Relaxed structures: Sc4InAl2N7

The amount of O in Sc4InAl2N7 was varied, by putting it in place of one N atom (site 6 of 7) in cells of 42 and 14 atoms. In each cell the atoms and the lattice relaxed.

O substituting for N (site 6 of 7) in Sc4InAl2N7 (R3m), 4.76% O, relaxed in PBE (VASP):
42
Lattice="-0.0001 5.438 0 4.7094 -2.7191 0 -1.57 -0.9065 -17.8061" pbc="T T T"
N 3.137 -1.811 -16.437
N 1.57 0.903 -16.437
N 0.002 3.627 -16.437
Sc -0.031 0.017 -15.178
Sc 3.169 0.017 -15.178
Sc 1.569 2.684 -15.178
O 1.569 -0.907 -13.85
N 0 1.812 -13.851
N 3.139 1.812 -13.851
Sc 3.168 -1.83 -12.519
Sc 1.57 0.94 -12.519
Sc -0.029 3.608 -12.519
N 0.002 -0.003 -11.221
N 3.135 -0.003 -11.221
N 1.569 2.722 -11.221
Al 1.569 -0.907 -10.092
Al -0.001 1.812 -10.078
Al 3.139 1.812 -10.078
N 3.141 -1.814 -8.961
N 1.569 0.908 -8.961
N -0.003 3.624 -8.961
Sc 0 -0.001 -7.643
Sc 3.138 -0.001 -7.643
Sc 1.569 2.72 -7.643
N 1.57 -0.906 -6.321
N 0 1.813 -6.321
N 3.139 1.812 -6.321
Al 3.14 -1.813 -5.197
Al 1.57 0.907 -5.197
Al 0 3.625 -5.197
N 0 0 -4.057
N 3.14 0 -4.057
N 1.57 2.719 -4.057
Sc 1.571 -0.906 -2.75
Sc 0 1.813 -2.749
Sc 3.14 1.813 -2.749
N 3.14 -1.812 -1.463
N 1.571 0.907 -1.463
N 0.001 3.626 -1.463
In 0.001 0 -0.061
In 3.14 0 -0.056
In 1.57 2.719 -0.061

O substituting for N (site 6 of 7) in Sc4InAl2N7 (R3m), 14.3% O, relaxed in PBE (VASP):
14
Lattice="3.1324 0 0 -1.5662 -2.7128 0 0 1.8085 -17.8512" pbc="T T T"
N 1.566 0.904 -16.456
Sc 0 0 -15.233
O 1.566 -0.904 -13.877
Sc 1.566 0.904 -12.525
N 0 0 -11.264
Al 1.566 -0.904 -10.086
N 1.566 0.904 -9.006
Sc 0 0 -7.652
N 1.566 -0.904 -6.335
Al 0 -1.809 -5.214
N 0 0 -4.074
Sc 1.566 -0.904 -2.773
N 0 -1.809 -1.457
In 0 0 -0.082
